Computed properties of Hf2TeSeH2Br2 (Pm)

This crystal was built from HfSHBr (R3m) by replacing 50% of the S by Te in an ordered pattern, then replacing S by Se.

How was it computed?
VASP relaxed the cell in HSE06+D3, with PBE PAW potentials (H, Se, Br, Te_GW, Hf_pv), a 520 eV cutoff, Gaussian smearing of 0.02 eV, 25% exact exchange screened at 0.2 1/Å, and energies, forces and stresses corrected to twice the k-points along each axis by r2SCAN's change. That geometry also served for G0W0@r2SCAN (VASP).

Computing times, on virtual CPUs of a shared Intel Xeon server
Method | k-points | One run
HSE06+D3 (VASP) | 2×4×2 | not given
r2SCAN+D3(BJ) (VASP) | 4×7×4 | not given
r2SCAN (GPAW) | 4×7×4 | 7 min on 8 CPUs
MGGAC (VASP) | 4×7×4 | not given
DD-RSH-CAM (VASP) | 2×4×2 | not given
G0W0@r2SCAN (VASP) | 3×4×2 | not given
evGW0@PBEsol (VASP) | 2×4×2 | not given
RPA@r2SCAN (VASP) | n/a | not given
G0W0+BSE (VASP) | 5×9×4 | not given
One run is the wall time to compute the 8-atom cell from scratch, at fixed geometry with those k-points, plus any analysis of its bands, orbitals and charges, which differs between methods. One run of DD-RSH-CAM (VASP) leaves out the run for its permittivity. Semilocal runs correct the energies, forces and stresses of HSE06+D3 (VASP) for a coarse k-mesh, and a single run's time leaves them out. The time of a method with +BSE in its name includes its semilocal bands and screening, but not the run whose gap it borrows. The RPA's time for a cell covers about twenty starts of its program, on the primitive cell and several k-meshes, which count as one run.

The G0W0@r2SCAN k-mesh misses a band edge, which was reached by a step of 0.38 eV along the r2SCAN+D3(BJ) bands. Spin-orbit coupling is left out of the properties listed below, though the crystal holds Te. Optical values are for the mean permittivity over polarisations, from direct transitions, broadened by 0.1 eV or more, and lack excitons, local fields and phonons. They have a k-mesh of their own, which can leave them a few per cent off. For G0W0@r2SCAN they come from the transitions of r2SCAN+D3(BJ), all moved by the difference between the direct gaps, which can jump by a few tenths of an eV where that gap changes its k-point or its bands. For HSE06+D3 they come from its own bands, often on a coarser mesh. The onset of absorption is not the band gap. In tests on known crystals, it was typically 23% too low in PBEsol and 8% too low in r2SCAN, but 9% too high with the hybrid HSE06. HSE06+D3 (VASP): In tests on layered crystals, this functional mostly had a layer's own lattice within 1%, but put the layers 2 to 3% too far apart. The HSE06+D3 k-mesh is coarse, which can put its gap about 0.1 eV off.

Where are the atoms?
Monoclinic, Pm (No. 6), with a = 6.194 Å, b = 3.585 Å, c = 7.453 Å, β = 106.1°
H 1a (0.345, 0, 0.027), 1b (0.837, 1/2, 0.021)
Se 1b (0.094, 1/2, 0.780)
Te 1a (0.581, 0, 0.745)
Br 1b (0.257, 1/2, 0.280), 1a (0.761, 0, 0.277)
Hf 1a (0.007, 0, 0.014), 1b (0.503, 1/2, 0.017)

What does the calculation predict?
Property | Method and value
Band gap (eV) | HSE06+D3 gives 2.27, G0W0@r2SCAN gives 2.58
Volume per atom (Å³) | HSE06+D3 gives 19.89
Onset of strong absorption (10 per μm), in eV | HSE06+D3 gives 2.78, G0W0@r2SCAN gives 3.03

In HSE06+D3 the gap is indirect. The self-consistent evGW0@PBEsol in the program VASP gives a band gap of 2.49 eV. All-electron LDA in the program FLEUR disagrees on the band gap, giving 1.49 eV. LDA in the program Quantum ESPRESSO disagrees on the band gap, giving 1.50 eV.

What is known of its stability?
At 0 K, the machine-learned potential SevenNet-l3i5+D3(BJ) finds no imaginary vibration in a supercell of 32 atoms. The RPA's numerical error is about 5 meV per atom in a crystal with a clear gap and 15 in one without, or at times three times that, so it doesn't resolve smaller differences. In RPA@r2SCAN (VASP), at the HSE06+D3 geometry, this crystal's formation energy from the elements is −1.127 eV/atom. The formation energy's elemental references include the Br2 molecule.